Crystal record: La3Au2 (R-3c)

This crystal was modelled from La3Cu2 (I4/mmm) by replacing Cu by Au, then relaxing it anew from a structure of space group R-3c.

We optimised the atoms and lattice with plane-wave r2SCAN in our DFT code, keeping the symmetry. For comparison we relaxed it with the hybrid HSE06 (our DFT code) and PBEsol (our DFT code).

Computing times, on virtual CPUs of a shared AMD EPYC server
Method | k-points | One run
r2SCAN (our DFT code) | 5×5×5 | 66 s on 1 CPU
r2SCAN (VASP) | 5×5×5 | not given
PBEsol (our DFT code) | 5×5×5 | 35 s on 1 CPU
OFR2 (VASP) | 5×5×5 | not given
r2SCAN+SOC (our DFT code) | 5×5×5 | 79 s on 2 CPUs
HSE06 (our DFT code) | 5×5×5 | 48 s on 8 CPUs
HISS (our DFT code) | 5×5×5 | 73 s on 8 CPUs
One run is the wall time to compute the 10-atom cell from scratch, at fixed geometry with those k-points, plus any analysis of its bands, orbitals and charges, which differs between methods.

A machine-learned potential finds that this structure, once disturbed, distorts and gains at least 60 meV per atom. HSE06 tends to make a metal's bands too wide and its moments too large, so a GGA is often nearer to measurement. The density of states is a broadened average over interpolated bands, and can be 20% or more from the value at the Fermi level itself.

Formation energy (eV/atom): r2SCAN gives −0.628, HSE06 gives −0.575, PBEsol gives −0.527
Volume per atom (Å³): r2SCAN gives 29.97, HSE06 gives 30.36, PBEsol gives 28.61
Density of states at E_F (states/eV per atom): r2SCAN gives 1.10, HSE06 gives 0.98, PBEsol gives 1.14
Highest phonon at Γ (cm⁻¹): HSE06 gives 128, PBEsol gives 123

It has no band gap in r2SCAN. It has none in HSE06 or HISS either.

A sample of this composition has been made, with a cell that fits P4/mbm (Ovchinnikov et al., 2021).

At 0 K, PBEsol finds a vibration that is very soft or unstable. In r2SCAN another structure, of space group P4/mbm, lies 80 meV/atom lower.

The crystal is trigonal (R-3c). Its primitive cell in extended XYZ format, in Å:
10
Lattice="4.1955 2.4223 4.9157 -4.1955 2.4223 4.9157 0 -4.8445 4.9157" pbc="T T T"
Au 0 0 1.442
Au 0 0 13.305
Au 0 0 5.932
Au 0 0 8.816
La -1.809 2.422 8.602
La 1.809 -2.422 6.145
La -1.193 -2.777 8.602
La 1.193 2.777 6.145
La 3.002 0.355 8.602
La -3.002 -0.355 6.145